Relaxed structures: Y2Sc3N5

Films of Y2Sc3N5 with (110) faces were cut to different thicknesses. Each has the bulk's composition, and bare surfaces. Indices refer to the conventional cell of the ordered crystal (I4/mmm). On the cubic axes of the simpler crystal in which Sc and Y aren't told apart, (110) is of the type {100}. The in-plane lattice was held at the bulk's, and all atoms relaxed.

The (110) surface of Y2Sc3N5 (I4/mmm), 4.7 Å film, relaxed in PBEsol (VASP):
20
Lattice="11.7778 0 0 -0.9215 4.5671 0 0 0 15.3296" pbc="T T F"
Y 4.454 0.899 6.476
Y 6.402 3.668 6.476
Sc 0 0 6.612
N 2.152 0.434 6.616
N 6.898 1.392 6.574
Sc 9.146 1.846 6.634
N -0.461 2.284 6.612
Sc 1.71 2.722 6.634
N 3.959 3.175 6.574
N 8.704 4.133 6.616
N 0 0 8.717
Sc 2.171 0.438 8.695
N 9.165 1.849 8.714
Sc -0.461 2.284 8.717
N 1.691 2.718 8.714
Sc 8.686 4.129 8.695
N 4.419 0.892 8.755
N 6.437 3.675 8.755
Y 6.863 1.385 8.854
Y 3.993 3.182 8.854

The (110) surface of Y2Sc3N5 (I4/mmm), 7.0 Å film, relaxed in PBEsol (VASP):
30
Lattice="11.7778 0 0 -0.9215 4.5671 0 0 0 17.6591" pbc="T T F"
Y 4.417 0.891 6.43
Y 6.439 3.676 6.43
N 6.923 1.397 6.495
N 3.934 3.17 6.495
N 2.147 0.433 6.647
N 8.709 4.134 6.647
Sc 0 0 6.69
Sc 9.166 1.85 6.674
N -0.461 2.284 6.658
Sc 1.69 2.718 6.674
N 0 0 8.83
Sc 2.212 0.446 8.83
N 4.442 0.896 8.83
Y 6.817 1.375 8.83
N 9.146 1.845 8.83
Sc -0.461 2.284 8.83
N 1.71 2.722 8.83
Y 4.039 3.192 8.83
N 6.414 3.671 8.83
Sc 8.645 4.121 8.83
Sc 0 0 10.969
N 2.147 0.433 11.012
Sc 9.166 1.85 10.985
N -0.461 2.284 11.001
Sc 1.69 2.718 10.985
N 8.709 4.134 11.012
Y 4.417 0.891 11.229
N 6.923 1.397 11.164
N 3.934 3.17 11.164
Y 6.439 3.676 11.229

The (110) surface of Y2Sc3N5 (I4/mmm), 9.3 Å film, relaxed in PBEsol (VASP):
40
Lattice="11.7778 0 0 -0.9215 4.5671 0 0 0 19.9887" pbc="T T F"
Y 4.401 0.888 6.404
Y 6.455 3.679 6.404
N 6.932 1.399 6.481
N 3.924 3.168 6.481
Sc 0 0 6.73
N 2.134 0.431 6.681
Sc 9.188 1.854 6.703
N -0.461 2.284 6.704
Sc 1.668 2.713 6.703
N 8.722 4.136 6.681
N 4.441 0.896 8.766
Y 6.831 1.378 8.79
N 9.145 1.845 8.849
N 1.711 2.722 8.849
Y 4.025 3.189 8.79
N 6.415 3.671 8.766
N 0 0 8.875
Sc 2.205 0.445 8.854
Sc -0.461 2.284 8.902
Sc 8.651 4.122 8.854
Sc 0 0 11.087
N 2.172 0.438 11.139
Sc 9.112 1.839 11.135
N -0.461 2.284 11.114
Sc 1.745 2.729 11.135
N 8.684 4.129 11.139
Y 4.486 0.905 11.199
N 6.876 1.387 11.222
N 3.981 3.18 11.222
Y 6.371 3.662 11.199
N 0 0 13.284
Sc 2.129 0.43 13.285
N 9.183 1.853 13.307
Sc -0.461 2.284 13.259
N 1.673 2.714 13.307
Sc 8.728 4.138 13.285
N 4.385 0.885 13.508
N 6.471 3.682 13.508
Y 6.916 1.395 13.585
Y 3.941 3.172 13.585
